Trigonal TiW2CuCo8 from first principles

This crystal was modelled from TiW2MoCo8 (P3m1; itself made from TaMoCo4 by substitution) by replacing Mo by Cu.

r2SCAN: meta-GGA DFT (VASP), gave the structure
PBEsol: plane-wave DFT (VASP), relaxed for itself
MACE-MPA-0: machine-learned potential, relaxed for itself

Computing times, on virtual CPUs of a shared AMD EPYC server
Method | k-points | One run
r2SCAN (VASP) | 8×8×5 | 5.2 min on 16 CPUs
PBEsol (VASP) | 8×8×5 | 3.7 min on 8 CPUs
MACE-MPA-0 | n/a | under 1 s on 1 CPU
One run is the wall time to compute the 12-atom cell from scratch, at fixed geometry with those k-points, plus any analysis of its bands, orbitals and charges, which differs between methods.

r2SCAN tends to overstate a metal's moments. The density of states is a broadened average over interpolated bands, and can be 20% or more from the value at the Fermi level itself. The spins were started parallel, and another order may lie lower.

The crystal is trigonal (P3m1). Its primitive cell in POSCAR format:
TiW2CuCo8
1.0
4.7025 0 0
-2.3512 4.0725 0
0 0 7.5728
Ti Co Cu W
1 8 1 2
Direct
0.3333 0.6667 0.0682
0 0 0.4992
0 0 0.9977
0.829 0.171 0.2506
0.829 0.658 0.2506
0.342 0.171 0.2506
0.1718 0.8282 0.7474
0.1718 0.3435 0.7474
0.6565 0.8282 0.7474
0.3333 0.6667 0.4426
0.6667 0.3333 0.5663
0.6667 0.3333 0.9321

Formation energy (eV/atom): r2SCAN gives 0.041, PBEsol gives −0.058, MACE-MPA-0 gives −0.022
Spin moment per atom (μB): r2SCAN gives 1.11, PBEsol gives 0.25
Volume per atom (Å³): r2SCAN gives 12.09, PBEsol gives 11.41, MACE-MPA-0 gives 11.99
Bulk modulus (GPa): MACE-MPA-0 gives 203
Density of states within 0.4 eV of E_F (states/eV per atom): r2SCAN gives 1.00, PBEsol gives 1.29

It has no band gap in r2SCAN, and the states at the Fermi level are mainly Co d.

At 0 K, MACE-MPA-0 finds no imaginary vibration in a supercell of 48 atoms. In r2SCAN it is unstable against its elements.